Relaxed structures: NaMg2InSe4

The Mg and In atoms of NaMg2InSe4 were arranged in different patterns on the sites that they share. All patterns used one cell of 16 atoms with 6 of these sites, and the atoms and the lattice relaxed.

NaMg2InSe4 (I-42m), relaxed in PBEsol (VASP):
{"group": "I-42m", "cell": {"a": 6.251, "c": 11.492}, "sites": [["In", "2a", 0, 0, 0], ["Mg", "4d", 0, 0.5, 0.25], ["Na", "2b", 0, 0, 0.5], ["Se", "8i", 0.2351, 0.2351, 0.8661]]}

NaMg2InSe4 (C2), relaxed in PBEsol (VASP):
{"group": "C2", "cell": {"a": 8.558, "b": 12.248, "c": 6.052, "beta": 134.99}, "sites": [["In", "2b", 0, 0.75, 0.5], ["Mg", "2a", 0, 0.5, 0], ["Mg", "2b", 0, 0.25, 0.5], ["Na", "2a", 0, 0, 0], ["Se", "4c", 0.2346, 0.3697, 0.9985], ["Se", "4c", 0.2361, 0.6303, 0.4706]]}

NaMg2InSe4 (Aem2), relaxed in r2SCAN (VASP):
{"group": "Aem2", "cell": {"a": 8.589, "b": 8.572, "c": 12.235}, "sites": [["In", "4b", 0.5, 0, 0.0059], ["Mg", "4a", 0, 0, 0.4929], ["Mg", "4c", 0.249, 0.25, 0.2503], ["Na", "4c", 0.2351, 0.25, 0.7511], ["Se", "4c", 0.0237, 0.25, 0.382], ["Se", "4c", 0.493, 0.25, 0.3783], ["Se", "8d", 0.2474, 0.0145, 0.1198]]}
